Relaxed structures: YTiNO2

One point defect at a time was put into YTiNO2: N vacancy; Ti vacancy; O interstitial. The perfect cell has 40 atoms. Its lattice was held, and the atoms relaxed.

YTiNO2 (I212121), relaxed in r2SCAN+rVV10:
{"group": "I2_12_12_1", "cell": {"a": 5.454, "b": 5.472, "c": 7.636}, "sites": [["N", "4c", 0, 0.25, 0.056], ["O", "4a", 0.141, 0, 0.75], ["O", "4c", 0, 0.25, 0.4362], ["Ti", "4b", 0.25, 0.0193, 0], ["Y", "4a", 0.228, 0.5, 0.25]]}

A neutral N vacancy in YTiNO2 (I212121), 40-atom cell, relaxed in r2SCAN:
39
Lattice="5.4879 5.4601 0 -5.4879 5.4601 0 0 5.4601 7.6609" pbc="T T T"
O -1.319 2.147 0.014
Y -1.373 5.32 0.049
O -4.169 6.043 0.014
Y 1.373 8.331 0.049
O 0.012 4.089 1.435
N 2.744 4.095 1.386
O -0.012 9.561 1.435
N -2.744 4.095 1.574
Ti -4.019 5.472 1.939
Ti 1.501 5.452 1.894
Ti -1.501 8.198 1.894
Ti 4.019 8.178 1.939
N -2.746 6.829 2.338
N 2.746 6.821 2.338
O 0 6.825 2.408
O 0 12.285 2.439
O 1.42 4.875 3.817
Y -1.349 5.596 3.818
Y -4.14 8.091 3.819
Y 1.349 8.054 3.818
O -1.42 8.775 3.817
Y -1.348 11.019 3.819
O 4.237 8.748 3.854
O 1.251 10.363 3.854
O -2.807 6.847 5.25
N 0 6.825 5.34
O 2.807 6.803 5.25
Ti 1.308 5.447 5.729
Ti -1.308 8.203 5.729
Ti 1.301 10.892 5.78
Ti -1.301 13.678 5.78
N -0.049 9.623 6.138
N 0.049 14.948 6.138
O 2.744 9.555 6.184
O -2.744 9.555 6.307
Y 1.273 8.301 7.641
Y 4.215 10.809 7.641
O 1.294 11.544 7.619
O -1.294 13.026 7.619

A neutral N vacancy in YTiNO2 (I212121), 40-atom cell, relaxed in PBEsol:
39
Lattice="5.4601 5.4406 0 -5.4601 5.4406 0 0 5.4406 7.6119" pbc="T T T"
O -1.306 2.136 0.014
O -4.154 6.025 0.014
Y -1.363 5.297 0.052
Y 1.363 8.305 0.052
O 0.014 4.074 1.42
N 2.73 4.08 1.361
O -0.014 9.528 1.42
N -2.73 4.08 1.563
Ti 1.492 5.433 1.88
Ti -4.006 5.452 1.927
Ti 4.006 8.149 1.927
Ti -1.492 8.169 1.88
N -2.732 6.803 2.33
N 2.732 6.798 2.33
O 0 6.801 2.4
O 0 12.241 2.434
O 1.421 4.855 3.792
Y -1.341 5.579 3.795
Y 1.341 8.023 3.795
Y -4.116 8.062 3.791
O -1.421 8.746 3.792
O 4.229 8.72 3.831
O 1.231 10.322 3.831
Y -1.344 10.98 3.791
O -2.793 6.82 5.209
O 2.793 6.782 5.209
N 0 6.801 5.304
Ti 1.308 5.429 5.692
Ti -1.308 8.173 5.692
Ti 1.298 10.853 5.746
Ti -1.298 13.629 5.746
O 2.73 9.521 6.146
N -0.051 9.587 6.101
N 0.051 14.895 6.101
O -2.73 9.521 6.28
Y 1.26 8.272 7.586
Y 4.2 10.77 7.586
O 1.279 11.508 7.57
O -1.279 12.974 7.57

A neutral N vacancy in YTiNO2 (I212121), 40-atom cell, relaxed in r2SCAN+rVV10:
39
Lattice="5.4718 5.4539 0 -5.4718 5.4539 0 0 5.4539 7.6355" pbc="T T T"
O -1.321 2.146 0.013
O -4.151 6.035 0.013
Y -1.372 5.317 0.052
Y 1.372 8.318 0.052
O 0.013 4.083 1.434
N 2.736 4.09 1.379
O -0.013 9.551 1.434
N -2.736 4.09 1.575
Ti 1.494 5.447 1.888
Ti -4.011 5.467 1.931
Ti -1.494 8.188 1.888
Ti 4.011 8.168 1.931
N -2.738 6.821 2.332
N 2.738 6.813 2.332
O 0 6.817 2.396
O 0 12.271 2.422
O 1.417 4.871 3.805
Y -1.346 5.583 3.806
Y -4.129 8.087 3.806
Y 1.346 8.052 3.806
O 4.232 8.733 3.841
O -1.417 8.763 3.805
O 1.239 10.356 3.841
Y -1.343 11.002 3.806
O -2.8 6.84 5.237
O 2.8 6.795 5.237
N 0 6.817 5.323
Ti 1.307 5.441 5.711
Ti -1.307 8.193 5.711
Ti 1.293 10.885 5.759
Ti -1.293 13.658 5.759
N -0.051 9.612 6.119
N 0.051 14.93 6.119
O 2.736 9.544 6.154
O -2.736 9.544 6.284
Y 1.274 8.289 7.613
Y 4.197 10.799 7.613
O 1.29 11.53 7.596
O -1.29 13.013 7.596

A neutral Ti vacancy in YTiNO2 (I212121), 40-atom cell, spin-polarized, relaxed in r2SCAN:
{"group": "C2", "cell": {"a": 10.92, "b": 10.976, "c": 9.408, "beta": 125.48}, "sites": [["N", "4c", 0.0662, 0.6126, 0.522], ["N", "4c", 0.1476, 0.874, 0.0544], ["N", "4c", 0.1483, 0.3747, 0.0509], ["N", "4c", 0.1542, 0.1282, 0.5437], ["O", "4c", 0.0651, 0.2672, 0.7443], ["O", "4c", 0.069, 0.5203, 0.2465], ["O", "4c", 0.0735, 0.7732, 0.7645], ["O", "4c", 0.0794, 0.0185, 0.253], ["O", "4c", 0.1605, 0.3778, 0.5716], ["O", "4c", 0.1638, 0.1248, 0.0698], ["O", "4c", 0.1683, 0.6229, 0.0708], ["O", "4c", 0.1823, 0.8766, 0.5688], ["Ti", "2a", 0, 0.4897, 0], ["Ti", "2a", 0, 0.9888, 0], ["Ti", "2b", 0, 0.2397, 0.5], ["Ti", "4c", 0.2389, 0.7528, 0.9874], ["Ti", "4c", 0.2435, 0.4993, 0.4906], ["Y", "4c", 0.1305, 0.9803, 0.7437], ["Y", "4c", 0.1326, 0.2399, 0.2471], ["Y", "4c", 0.135, 0.7467, 0.2481], ["Y", "4c", 0.1373, 0.4808, 0.7655]]}

A neutral Ti vacancy in YTiNO2 (I212121), 40-atom cell, spin-polarized, relaxed in PBEsol:
{"group": "C2", "cell": {"a": 10.881, "b": 10.92, "c": 9.356, "beta": 125.56}, "sites": [["N", "4c", 0.065, 0.6089, 0.5196], ["N", "4c", 0.146, 0.8727, 0.0519], ["N", "4c", 0.1476, 0.3744, 0.0495], ["N", "4c", 0.154, 0.1285, 0.5432], ["O", "4c", 0.0658, 0.2681, 0.7453], ["O", "4c", 0.068, 0.5226, 0.2453], ["O", "4c", 0.0722, 0.7734, 0.7608], ["O", "4c", 0.0782, 0.019, 0.2526], ["O", "4c", 0.1615, 0.3778, 0.5749], ["O", "4c", 0.1647, 0.124, 0.0718], ["O", "4c", 0.1703, 0.622, 0.0726], ["O", "4c", 0.1856, 0.8765, 0.5706], ["Ti", "2a", 0, 0.4912, 0], ["Ti", "2a", 0, 0.9898, 0], ["Ti", "2b", 0, 0.2402, 0.5], ["Ti", "4c", 0.2376, 0.7519, 0.985], ["Ti", "4c", 0.2413, 0.5011, 0.4916], ["Y", "4c", 0.13, 0.2414, 0.2452], ["Y", "4c", 0.1308, 0.9803, 0.7418], ["Y", "4c", 0.1354, 0.7478, 0.2481], ["Y", "4c", 0.139, 0.4788, 0.77]]}

A neutral Ti vacancy in YTiNO2 (I212121), 40-atom cell, spin-polarized, relaxed in r2SCAN+rVV10:
{"group": "C2", "cell": {"a": 10.908, "b": 10.944, "c": 9.383, "beta": 125.54}, "sites": [["N", "4c", 0.0662, 0.6131, 0.5218], ["N", "4c", 0.1474, 0.8738, 0.0537], ["N", "4c", 0.1483, 0.3746, 0.0511], ["N", "4c", 0.1543, 0.1285, 0.5434], ["O", "4c", 0.0654, 0.2671, 0.7449], ["O", "4c", 0.0693, 0.5203, 0.2467], ["O", "4c", 0.0738, 0.7724, 0.7635], ["O", "4c", 0.0797, 0.0182, 0.2531], ["O", "4c", 0.1599, 0.3781, 0.5716], ["O", "4c", 0.1633, 0.1245, 0.0692], ["O", "4c", 0.1682, 0.6225, 0.0706], ["O", "4c", 0.1812, 0.8762, 0.567], ["Ti", "2a", 0, 0.4901, 0], ["Ti", "2a", 0, 0.9891, 0], ["Ti", "2b", 0, 0.2401, 0.5], ["Ti", "4c", 0.2395, 0.7526, 0.988], ["Ti", "4c", 0.2434, 0.4995, 0.4911], ["Y", "4c", 0.1297, 0.9801, 0.7428], ["Y", "4c", 0.1329, 0.2402, 0.2475], ["Y", "4c", 0.1342, 0.7472, 0.2482], ["Y", "4c", 0.1373, 0.4814, 0.7663]]}

A neutral O interstitial in YTiNO2 (I212121), 40-atom cell, relaxed in r2SCAN:
41
Lattice="5.4879 5.4601 0 -5.4879 5.4601 0 0 5.4601 7.6609" pbc="T T T"
O -1.339 2.143 0.002
O -4.172 6.031 0.004
O -1.394 7.632 0.004
Y -1.444 5.362 0.058
N -2.801 4.017 1.446
O -0.037 4.158 1.424
O 0.015 9.481 1.377
N 2.941 4.441 1.564
Ti 1.448 5.531 1.885
O -3.263 8.19 1.915
Ti -1.422 8.19 1.915
Ti 3.982 8.19 1.915
Ti 1.448 10.849 1.946
N -2.547 6.479 2.266
N 2.686 6.903 2.385
O -0.037 12.222 2.407
O 0.015 6.9 2.453
O 1.316 4.889 3.827
O -1.394 8.748 3.827
O 4.149 8.777 3.828
O 1.278 10.312 3.834
Y -1.444 11.018 3.772
Y -1.273 5.556 3.907
Y -4.265 8.092 3.933
Y 1.354 8.087 3.855
O -2.798 6.831 5.263
O 2.71 6.825 5.26
N -0.079 12.257 5.334
N -0.008 6.848 5.394
Ti 1.272 5.46 5.746
Ti -1.319 8.221 5.728
Ti 1.209 10.92 5.746
Ti -1.319 13.62 5.764
N -0.008 14.992 6.097
O 2.69 9.549 6.228
O -2.778 9.555 6.231
N -0.079 9.583 6.157
Y 1.223 8.288 7.558
Y 4.215 10.824 7.585
Y 1.354 13.753 7.637
O 1.278 11.528 7.657

A neutral O interstitial in YTiNO2 (I212121), 40-atom cell, relaxed in PBEsol:
41
Lattice="5.4601 5.4406 0 -5.4601 5.4406 0 0 5.4406 7.6119" pbc="T T T"
O -1.312 2.13 0.004
O -4.15 6.014 0.004
O -1.359 7.6 0.005
Y -1.443 5.343 0.058
N -2.788 4.001 1.429
O -0.038 4.145 1.405
O 0.016 9.454 1.359
N 2.934 4.421 1.569
Ti 1.438 5.512 1.873
O -3.252 8.161 1.903
Ti -1.413 8.161 1.903
Ti 3.965 8.161 1.903
Ti 1.438 10.81 1.933
N -2.526 6.46 2.237
O 0.016 6.867 2.447
N 2.672 6.88 2.377
O -0.038 12.177 2.401
Y -1.443 10.979 3.748
O 1.31 4.867 3.802
Y 1.333 8.056 3.832
O -1.359 8.721 3.801
O 4.148 8.751 3.802
O 1.287 10.274 3.812
Y -1.269 5.541 3.882
Y -4.27 8.065 3.909
O -2.787 6.814 5.214
O 2.693 6.803 5.214
N -0.085 12.207 5.3
N -0.01 6.824 5.362
Ti 1.267 5.441 5.709
Ti -1.322 8.193 5.689
Ti 1.208 10.881 5.709
Ti -1.322 13.569 5.729
N -0.085 9.555 6.118
N -0.01 14.938 6.056
O -2.767 9.518 6.204
O 2.673 9.508 6.204
Y 1.19 8.257 7.509
Y 4.191 10.781 7.536
O 1.287 11.489 7.606
Y 1.333 13.706 7.585

A neutral O interstitial in YTiNO2 (I212121), 40-atom cell, relaxed in r2SCAN+rVV10:
41
Lattice="5.4718 5.4539 0 -5.4718 5.4539 0 0 5.4539 7.6355" pbc="T T T"
O -1.347 2.143 0
O -4.159 6.024 0.006
O -1.408 7.625 0.003
Y -1.435 5.36 0.058
N -2.792 4.015 1.446
O -0.037 4.15 1.423
O 0.014 9.469 1.377
N 2.929 4.433 1.548
Ti 1.44 5.522 1.88
O -3.261 8.181 1.909
Ti -1.421 8.181 1.909
Ti 3.979 8.181 1.909
Ti 1.44 10.84 1.938
N -2.543 6.475 2.27
O 0.014 6.893 2.441
N 2.68 6.892 2.372
O -0.037 12.212 2.395
O 1.312 4.883 3.812
Y 1.359 8.083 3.837
O -1.408 8.736 3.815
O 4.125 8.765 3.818
O 1.259 10.303 3.821
Y -1.435 11.002 3.76
Y -1.266 5.545 3.896
Y -4.234 8.082 3.928
O 2.703 6.816 5.246
O -2.787 6.817 5.257
N -0.078 12.245 5.315
N -0.004 6.842 5.376
Ti 1.275 5.454 5.727
Ti -1.313 8.21 5.712
Ti 1.207 10.908 5.727
Ti -1.313 13.606 5.741
N -0.078 9.571 6.139
N -0.004 14.973 6.078
O -2.769 9.545 6.208
O 2.685 9.545 6.196
Y 1.238 8.279 7.526
Y 4.206 10.817 7.557
O 1.259 11.512 7.632
Y 1.359 13.733 7.616
